Crystal record: Ta8Sn (I4/mmm)

The starting structure is a calculated one from the Alexandria database (agm005548374).

Method
Our DFT code relaxed the cell in r2SCAN, with our DFT code's soft PAW datasets, plane waves to 500 eV, Gaussian smearing of 0.1 eV. A copy was also relaxed with the hybrid HSE06 (our DFT code), PBEsol (our DFT code) and the machine-learned potential PET-OMat-S.

Computing times, on virtual CPUs of a shared AMD EPYC server
Method | k-points | One run
r2SCAN (our DFT code) | 9×9×9 | 94 s on 1 CPU
r2SCAN (VASP) | 9×9×9 | not given
PBEsol (our DFT code) | 9×9×9 | 58 s on 1 CPU
OFR2 (VASP) | 9×9×9 | not given
r2SCAN+rVV10 (our DFT code) | 9×9×9 | 68 s on 1 CPU
HSE06 (our DFT code) | 9×9×9 | 67 s on 16 CPUs
HISS (our DFT code) | 9×9×9 | 74 s on 16 CPUs
PET-OMat-S | n/a | under 1 s on 1 CPU
One run is the wall time to compute the 9-atom cell from scratch, at fixed geometry with those k-points, plus any analysis of its bands, orbitals and charges, which differs between methods.

HSE06 tends to make a metal's bands too wide and its moments too large, so a GGA is often nearer to measurement. The density of states is a broadened average over interpolated bands, and can be 20% or more from the value at the Fermi level itself.

Structure
Tetragonal, I4/mmm (No. 139), with a = 9.851 Å, c = 3.419 Å
Sn 2a (0, 0, 0)
Ta 8h (0.329, 0.329, 0), 8i (0, 0.335, 0)

Properties
Property | r2SCAN | HSE06 | PBEsol | PET-OMat-S
Formation energy (eV/atom) | −0.008 | −0.053 | −0.007 | −0.007
Volume per atom (Å³) | 18.43 | 18.46 | 18.06 | 18.68
Bulk modulus (GPa) | n/a | n/a | n/a | 169
Density of states at E_F (states/eV per atom) | 0.96 | 0.79 | 1.02 | n/a
Highest phonon at Γ (cm⁻¹) | n/a | n/a | 178 | 167

It has no band gap in r2SCAN, and the states at the Fermi level are mainly Ta d. It has none in HSE06 or HISS either.

Stability
At 0 K, PBEsol finds no imaginary vibration at the zone centre.